Relaxed structures: SnS2

In SnS2, one S atom in 32 was replaced by Te or I. All runs used one cell of 48 atoms, in which the atoms and the lattice relaxed.

SnS2 (Fd-3m), relaxed in N12 (VASP):
{"group": "Fd-3m", "origin": 2, "cell": {"a": 10.343}, "sites": [["S", "32e", 0.0036, 0.0036, 0.2464], ["Sn", "16c", 0, 0, 0]]}

SnS2 (Fd-3m), relaxed in r2SCAN+D3(BJ)-ATM+SOC (our DFT code):
{"group": "Fd-3m", "origin": 2, "cell": {"a": 10.37}, "sites": [["S", "32e", 0.0022, 0.0022, 0.2478], ["Sn", "16c", 0, 0, 0]]}

SnS2 (Fd-3m), relaxed in HSE12s (our DFT code):
{"group": "Fd-3m", "origin": 2, "cell": {"a": 10.394}, "sites": [["S", "32e", 0.004, 0.004, 0.246], ["Sn", "16c", 0, 0, 0]]}

Te substituting for S in SnS2 (Fd-3m), 1 in 32, relaxed in r2SCAN (our DFT code):
{"group": "R3m", "cell": {"a": 14.86, "c": 18.086}, "sites": [["S", "3a", 0, 0, 0.3783], ["S", "9b", 0.0808, 0.1617, 0.5404], ["S", "9b", 0.0867, 0.1733, 0.0424], ["S", "9b", 0.162, 0.081, 0.7088], ["S", "9b", 0.1668, 0.3336, 0.205], ["S", "9b", 0.1676, 0.3351, 0.7109], ["S", "9b", 0.1696, 0.0848, 0.2062], ["S", "18c", 0.0059, 0.2561, 0.8733], ["S", "18c", 0.0862, 0.4147, 0.0427], ["Sn", "3a", 0, 0, 0.6251], ["Sn", "9b", 0.0853, 0.1706, 0.79], ["Sn", "9b", 0.1664, 0.0832, 0.4584], ["Sn", "9b", 0.1681, 0.3363, 0.9575], ["Sn", "18c", 0.0011, 0.2503, 0.1251], ["Te", "3a", 0, 0, 0.8915]]}

Te substituting for S in SnS2 (Fd-3m), 1 in 32, relaxed in PBEsol (our DFT code):
{"group": "R3m", "cell": {"a": 14.745, "c": 17.942}, "sites": [["S", "3a", 0, 0, 0.377], ["S", "9b", 0.0817, 0.1635, 0.541], ["S", "9b", 0.0856, 0.1712, 0.0416], ["S", "9b", 0.1637, 0.0819, 0.7086], ["S", "9b", 0.1668, 0.3335, 0.2063], ["S", "9b", 0.1674, 0.3348, 0.7096], ["S", "9b", 0.1679, 0.084, 0.2065], ["S", "18c", 0.0039, 0.2549, 0.8737], ["S", "18c", 0.0853, 0.4155, 0.0421], ["Sn", "3a", 0, 0, 0.6252], ["Sn", "9b", 0.085, 0.17, 0.7904], ["Sn", "9b", 0.1664, 0.0832, 0.4584], ["Sn", "9b", 0.168, 0.3359, 0.9574], ["Sn", "18c", 0.001, 0.2502, 0.1249], ["Te", "3a", 0, 0, 0.8943]]}

Te substituting for S in SnS2 (Fd-3m), 1 in 32, relaxed in N12 (VASP):
{"group": "R3m", "cell": {"a": 14.727, "c": 17.92}, "sites": [["S", "3a", 0, 0, 0.3788], ["S", "9b", 0.0805, 0.1609, 0.5402], ["S", "9b", 0.0869, 0.1738, 0.0424], ["S", "9b", 0.1612, 0.0806, 0.709], ["S", "9b", 0.1668, 0.3336, 0.2044], ["S", "9b", 0.1674, 0.3348, 0.7116], ["S", "9b", 0.1705, 0.0853, 0.206], ["S", "18c", 0.0065, 0.2561, 0.8731], ["S", "18c", 0.0865, 0.4142, 0.0428], ["Sn", "3a", 0, 0, 0.625], ["Sn", "9b", 0.085, 0.1701, 0.7901], ["Sn", "9b", 0.1664, 0.0832, 0.4583], ["Sn", "9b", 0.168, 0.336, 0.9574], ["Sn", "18c", 0.001, 0.2503, 0.125], ["Te", "3a", 0, 0, 0.8924]]}

Te substituting for S in SnS2 (Fd-3m), 1 in 32, relaxed in r2SCAN+D3(BJ)-ATM+SOC (our DFT code):
{"group": "R3m", "cell": {"a": 14.763, "c": 17.973}, "sites": [["S", "3a", 0, 0, 0.3775], ["S", "9b", 0.0814, 0.1628, 0.5407], ["S", "9b", 0.0861, 0.1722, 0.0423], ["S", "9b", 0.1632, 0.0816, 0.7083], ["S", "9b", 0.1668, 0.3337, 0.2059], ["S", "9b", 0.1676, 0.3352, 0.7101], ["S", "9b", 0.1686, 0.0843, 0.2065], ["S", "18c", 0.0047, 0.2553, 0.8736], ["S", "18c", 0.0856, 0.4152, 0.0424], ["Sn", "3a", 0, 0, 0.625], ["Sn", "9b", 0.0852, 0.1705, 0.7898], ["Sn", "9b", 0.1664, 0.0832, 0.4584], ["Sn", "9b", 0.168, 0.336, 0.9575], ["Sn", "18c", 0.0011, 0.2503, 0.1252], ["Te", "3a", 0, 0, 0.8922]]}

Te substituting for S in SnS2 (Fd-3m), 1 in 32, relaxed in HSE12s (our DFT code):
{"group": "R3m", "cell": {"a": 14.801, "c": 18.006}, "sites": [["S", "3a", 0, 0, 0.3794], ["S", "9b", 0.0802, 0.1603, 0.5402], ["S", "9b", 0.0873, 0.1746, 0.0424], ["S", "9b", 0.1606, 0.0803, 0.7093], ["S", "9b", 0.1668, 0.3335, 0.204], ["S", "9b", 0.1675, 0.335, 0.7119], ["S", "9b", 0.1708, 0.0854, 0.2057], ["S", "18c", 0.0073, 0.2568, 0.873], ["S", "18c", 0.0869, 0.4142, 0.043], ["Sn", "3a", 0, 0, 0.6252], ["Sn", "9b", 0.0853, 0.1706, 0.7902], ["Sn", "9b", 0.1664, 0.0832, 0.4584], ["Sn", "9b", 0.1682, 0.3365, 0.9574], ["Sn", "18c", 0.0011, 0.2503, 0.1249], ["Te", "3a", 0, 0, 0.8909]]}

Te substituting for S in SnS2 (Fd-3m), 1 in 32, relaxed in HSE06 (our DFT code):
{"group": "R3m", "cell": {"a": 14.841, "c": 18.056}, "sites": [["S", "3a", 0, 0, 0.3792], ["S", "9b", 0.0803, 0.1606, 0.5403], ["S", "9b", 0.0872, 0.1743, 0.0423], ["S", "9b", 0.1608, 0.0804, 0.7093], ["S", "9b", 0.1668, 0.3335, 0.2042], ["S", "9b", 0.1675, 0.3349, 0.7117], ["S", "9b", 0.1706, 0.0853, 0.2058], ["S", "18c", 0.007, 0.2567, 0.8731], ["S", "18c", 0.0868, 0.4143, 0.0429], ["Sn", "3a", 0, 0, 0.6252], ["Sn", "9b", 0.0853, 0.1705, 0.7902], ["Sn", "9b", 0.1664, 0.0832, 0.4584], ["Sn", "9b", 0.1682, 0.3364, 0.9574], ["Sn", "18c", 0.0011, 0.2503, 0.1249], ["Te", "3a", 0, 0, 0.891]]}

Te substituting for S in SnS2 (Fd-3m), 1 in 32, relaxed in LDA (CP2K):
{"group": "R3m", "cell": {"a": 14.567, "c": 17.732}, "sites": [["S", "3a", 0, 0, 0.376], ["S", "9b", 0.0824, 0.1648, 0.5413], ["S", "9b", 0.0851, 0.1702, 0.0417], ["S", "9b", 0.1652, 0.0826, 0.708], ["S", "9b", 0.1666, 0.0833, 0.207], ["S", "9b", 0.1668, 0.3336, 0.2074], ["S", "9b", 0.1675, 0.3351, 0.7086], ["S", "18c", 0.0026, 0.2541, 0.8739], ["S", "18c", 0.0846, 0.4162, 0.0418], ["Sn", "3a", 0, 0, 0.6251], ["Sn", "9b", 0.085, 0.17, 0.7901], ["Sn", "9b", 0.1664, 0.0832, 0.4584], ["Sn", "9b", 0.168, 0.336, 0.9574], ["Sn", "18c", 0.0009, 0.2504, 0.1251], ["Te", "3a", 0, 0, 0.8944]]}

I substituting for S in SnS2 (Fd-3m), 1 in 32, relaxed in r2SCAN (our DFT code):
{"group": "R3m", "cell": {"a": 14.861, "c": 18.067}, "sites": [["I", "3a", 0, 0, 0.8946], ["S", "3a", 0, 0, 0.3781], ["S", "9b", 0.0812, 0.1625, 0.541], ["S", "9b", 0.0861, 0.1722, 0.0434], ["S", "9b", 0.1614, 0.0807, 0.7104], ["S", "9b", 0.167, 0.334, 0.2065], ["S", "9b", 0.1696, 0.3393, 0.7083], ["S", "9b", 0.1701, 0.085, 0.2072], ["S", "18c", 0.0053, 0.2535, 0.8726], ["S", "18c", 0.0854, 0.4142, 0.0427], ["Sn", "3a", 0, 0, 0.6238], ["Sn", "9b", 0.0889, 0.1778, 0.7858], ["Sn", "9b", 0.1665, 0.0832, 0.4583], ["Sn", "9b", 0.1676, 0.3351, 0.9582], ["Sn", "18c", 0.0019, 0.2503, 0.1258]]}

I substituting for S in SnS2 (Fd-3m), 1 in 32, relaxed in PBEsol (our DFT code):
{"group": "R3m", "cell": {"a": 14.734, "c": 17.924}, "sites": [["I", "3a", 0, 0, 0.8963], ["S", "3a", 0, 0, 0.3765], ["S", "9b", 0.0823, 0.1645, 0.5413], ["S", "9b", 0.0849, 0.1698, 0.043], ["S", "9b", 0.1634, 0.0817, 0.7098], ["S", "9b", 0.1671, 0.3341, 0.2079], ["S", "9b", 0.1684, 0.0842, 0.2079], ["S", "9b", 0.1697, 0.3394, 0.7069], ["S", "18c", 0.0031, 0.2519, 0.8731], ["S", "18c", 0.0843, 0.4149, 0.0422], ["Sn", "3a", 0, 0, 0.6236], ["Sn", "9b", 0.0887, 0.1774, 0.786], ["Sn", "9b", 0.1665, 0.0833, 0.4582], ["Sn", "9b", 0.1672, 0.3344, 0.9582], ["Sn", "18c", 0.0017, 0.2503, 0.1258]]}

I substituting for S in SnS2 (Fd-3m), 1 in 32, relaxed in N12 (VASP):
{"group": "R3m", "cell": {"a": 14.729, "c": 17.899}, "sites": [["I", "3a", 0, 0, 0.8954], ["S", "3a", 0, 0, 0.3785], ["S", "9b", 0.0809, 0.1617, 0.5407], ["S", "9b", 0.0864, 0.1729, 0.0434], ["S", "9b", 0.1606, 0.0803, 0.7107], ["S", "9b", 0.167, 0.334, 0.2058], ["S", "9b", 0.1696, 0.3392, 0.7088], ["S", "9b", 0.1709, 0.0855, 0.2069], ["S", "18c", 0.006, 0.2537, 0.8726], ["S", "18c", 0.0858, 0.4139, 0.0428], ["Sn", "3a", 0, 0, 0.6237], ["Sn", "9b", 0.0889, 0.1779, 0.7861], ["Sn", "9b", 0.1664, 0.0832, 0.4582], ["Sn", "9b", 0.1676, 0.3352, 0.9582], ["Sn", "18c", 0.0019, 0.2504, 0.1257]]}

I substituting for S in SnS2 (Fd-3m), 1 in 32, relaxed in r2SCAN+D3(BJ)-ATM+SOC (our DFT code):
{"group": "R3m", "cell": {"a": 14.761, "c": 17.958}, "sites": [["I", "3a", 0, 0, 0.8952], ["S", "3a", 0, 0, 0.3771], ["S", "9b", 0.0818, 0.1637, 0.5411], ["S", "9b", 0.0855, 0.171, 0.0435], ["S", "9b", 0.1627, 0.0813, 0.7098], ["S", "9b", 0.1671, 0.3342, 0.2074], ["S", "9b", 0.1691, 0.0846, 0.2077], ["S", "9b", 0.1697, 0.3394, 0.7075], ["S", "18c", 0.0041, 0.2526, 0.8728], ["S", "18c", 0.0847, 0.4146, 0.0424], ["Sn", "3a", 0, 0, 0.6236], ["Sn", "9b", 0.0888, 0.1776, 0.7856], ["Sn", "9b", 0.1665, 0.0832, 0.4582], ["Sn", "9b", 0.1674, 0.3348, 0.9583], ["Sn", "18c", 0.0018, 0.2504, 0.1259]]}

I substituting for S in SnS2 (Fd-3m), 1 in 32, relaxed in HSE06 (our DFT code):
{"group": "R3m", "cell": {"a": 14.847, "c": 18.038}, "sites": [["I", "3a", 0, 0, 0.8943], ["S", "3a", 0, 0, 0.3788], ["S", "9b", 0.0806, 0.1613, 0.5409], ["S", "9b", 0.0867, 0.1734, 0.0432], ["S", "9b", 0.1599, 0.08, 0.7109], ["S", "9b", 0.167, 0.334, 0.2056], ["S", "9b", 0.1697, 0.3393, 0.709], ["S", "9b", 0.1712, 0.0856, 0.2069], ["S", "18c", 0.0066, 0.2542, 0.8725], ["S", "18c", 0.086, 0.4137, 0.0429], ["Sn", "3a", 0, 0, 0.6239], ["Sn", "9b", 0.0891, 0.1781, 0.7861], ["Sn", "9b", 0.1664, 0.0832, 0.4583], ["Sn", "9b", 0.1677, 0.3353, 0.9582], ["Sn", "18c", 0.002, 0.2503, 0.1256]]}

I substituting for S in SnS2 (Fd-3m), 1 in 32, relaxed in LDA (CP2K):
{"group": "R3m", "cell": {"a": 14.552, "c": 17.715}, "sites": [["I", "3a", 0, 0, 0.8975], ["S", "3a", 0, 0, 0.3753], ["S", "9b", 0.083, 0.1659, 0.5413], ["S", "9b", 0.0844, 0.1688, 0.0434], ["S", "9b", 0.1648, 0.0824, 0.709], ["S", "9b", 0.1672, 0.3345, 0.2091], ["S", "9b", 0.1674, 0.0837, 0.2085], ["S", "9b", 0.1697, 0.3394, 0.7059], ["S", "18c", 0.0017, 0.2509, 0.8733], ["S", "18c", 0.0834, 0.4154, 0.0418], ["Sn", "3a", 0, 0, 0.6231], ["Sn", "9b", 0.0887, 0.1773, 0.7854], ["Sn", "9b", 0.1666, 0.0833, 0.458], ["Sn", "9b", 0.167, 0.334, 0.9583], ["Sn", "18c", 0.0017, 0.2504, 0.1261]]}
